Relaxed structures: Fe26Ir

A second Ir atom was put on Fe sites at different distances from the first, in Ir-doped Fe. All runs used one cell of 27 atoms, in which the atoms and the lattice relaxed.

Fe26Ir (Fm-3m), spin-polarized, relaxed in PBEsol (doubtful):
{"group": "Fm-3m", "cell": {"a": 10.355}, "sites": [["Fe", "24e", 0, 0, 0.333], ["Fe", "32f", 0.1662, 0.1662, 0.3338], ["Fe", "48h", 0, 0.1689, 0.1689], ["Ir", "4a", 0, 0, 0]]}

Fe25Ir2 (Immm), close pair, spin-polarized, relaxed in PBEsol (doubtful):
{"group": "Immm", "cell": {"a": 7.384, "b": 7.396, "c": 10.401}, "sites": [["Fe", "2a", 0, 0, 0], ["Fe", "4e", 0.1644, 0.5, 0.5], ["Fe", "4i", 0, 0, 0.3315], ["Fe", "8l", 0, 0.3323, 0.3326], ["Fe", "8m", 0.1719, 0.5, 0.1693], ["Fe", "8n", 0.1621, 0.1687, 0.5], ["Fe", "16o", 0.1694, 0.1643, 0.1692], ["Ir", "4g", 0, 0.3268, 0]]}

Fe25Ir2 (I4/mmm), middle pair, relaxed in PBEsol:
{"group": "I4/mmm", "cell": {"a": 7.312, "c": 10.326}, "sites": [["Fe", "2a", 0, 0, 0], ["Fe", "8h", 0.1723, 0.1723, 0.5], ["Fe", "8i", 0, 0.3332, 0], ["Fe", "16m", 0.1687, 0.1687, 0.1641], ["Fe", "16n", 0, 0.3384, 0.3333], ["Ir", "4e", 0, 0, 0.3332]]}

Fe25Ir2 (R3m), far pair, spin-polarized, relaxed in PBEsol (doubtful):
{"group": "R3m", "cell": {"a": 7.333, "c": 18.049}, "sites": [["Fe", "3a", 0, 0, 0.6669], ["Fe", "9b", 0.1073, 0.5537, 0.5535], ["Fe", "9b", 0.1089, 0.5545, 0.887], ["Fe", "9b", 0.111, 0.222, 0.555], ["Fe", "9b", 0.2206, 0.4412, 0.7793], ["Fe", "9b", 0.2213, 0.4426, 0.1128], ["Fe", "9b", 0.222, 0.111, 0.7777], ["Fe", "18c", 0.0066, 0.3397, 0.3339], ["Ir", "3a", 0, 0, 0.3336], ["Ir", "3a", 0, 0, 0.9999]]}
